Relaxed structures: Co3O4

One point defect at a time was put into Co3O4: Co vacancy (4-fold site); B interstitial; N interstitial. The perfect cell has 28 atoms. Its lattice was held, and the atoms relaxed.

A neutral B interstitial in Co3O4 (Fd-3m), 28-atom cell, spin-polarized, relaxed in PBE (VASP):
29
Lattice="-4.047 0 4.047 -4.047 0 -4.047 0 -8.094 0" pbc="T T T"
Co -4.063 -8.057 -3.862
O -4.93 -3.014 -3.041
Co -2.98 -2.985 -2.939
O -2.867 -1.102 -2.853
O -5.245 -6.996 -2.834
O -3.266 -4.877 -2.731
Co -2.209 -6.262 -2.056
Co -6.063 -2.053 -1.875
O -2.796 -2.834 -1.073
O -7.047 -7.038 -1.008
O -1.061 -1.065 -0.997
Co -5.114 -7.185 -0.908
O -5.313 -5.346 -0.914
Co -0.961 -2.919 -0.871
Co -3 -0.996 -0.901
O -3.193 -7.218 -0.779
Co -4.011 -4.133 -0.779
O -7.149 -3.177 -0.782
O -4.922 -0.984 -0.793
Co -7.096 -5.153 -0.727
O -3.32 -5.002 0.873
O -4.999 -7.281 1.009
O -4.954 -3.254 0.971
O -3.099 -0.926 1.034
Co -3.098 -7.112 1.123
Co -5.012 -1.05 1.13
Co -1.21 -4.984 1.173
B -4.378 -4.392 1.536
O -4.917 -4.926 2.731
